HfV6Ge6 (P6/mmm)

The starting structure is a calculated one from the Alexandria database (agm003694478).

How was it computed?
Our DFT code relaxed the cell in r2SCAN, with our DFT code's soft PAW datasets, plane waves to 500 eV, Gaussian smearing of 0.02 eV. A copy was also relaxed with PBEsol (our DFT code) and the machine-learned potential PET-MAD-S 1.6.

Computing times, on virtual CPUs of a shared AMD EPYC server
Method | k-points | One run
r2SCAN (our DFT code) | 5×5×3 | 37 s on 1 CPU
r2SCAN (VASP) | 5×5×3 | not given
PBEsol (our DFT code) | 5×5×3 | 26 s on 1 CPU
r2SCAN+SOC (our DFT code) | 5×5×3 | 45 s on 2 CPUs
HSE06 (our DFT code) | 3×3×2 | 60 s on 1 CPU
HISS (our DFT code) | 3×3×2 | 77 s on 1 CPU
HSE06 (VASP) | 3×3×2 | not given
PET-MAD-S 1.6 | n/a | under 1 s on 1 CPU
One run is the wall time to compute the 13-atom cell from scratch, at fixed geometry with those k-points, plus any analysis of its bands, orbitals and charges, which differs between methods.

What does the calculation predict?
Property | Method and value
Formation energy (eV/atom) | r2SCAN gives −0.461, PBEsol gives −0.495, PET-MAD-S 1.6 gives −0.445
Volume per atom (Å³) | r2SCAN gives 14.81, PBEsol gives 14.54, PET-MAD-S 1.6 gives 14.99
Bulk modulus (GPa) | PBEsol gives 171, PET-MAD-S 1.6 gives 152
Shear modulus (GPa) | PBEsol gives 118, PET-MAD-S 1.6 gives 108
Debye temperature from elasticity (K) | PBEsol gives 517, PET-MAD-S 1.6 gives 495
Highest TO phonon at Γ (cm⁻¹) | PBEsol gives 358, PET-MAD-S 1.6 gives 360

It has no band gap in r2SCAN.

What is known of its stability?
At 0 K, PBEsol finds no imaginary vibration at the zone centre.

Where are the atoms?
data_HfV6Ge6
_symmetry_space_group_name_H-M 'P6/mmm'
_symmetry_Int_Tables_number 191
_cell_length_a 5.144
_cell_length_b 5.144
_cell_length_c 8.399
_cell_angle_alpha 90
_cell_angle_beta 90
_cell_angle_gamma 120
loop_
_atom_site_label
_atom_site_fract_x
_atom_site_fract_y
_atom_site_fract_z
V1 0 0.5 0.2484
Ge1 0.3333 0.6667 0
Ge2 0.3333 0.6667 0.5
Ge3 0 0 0.3405
Hf1 0 0 0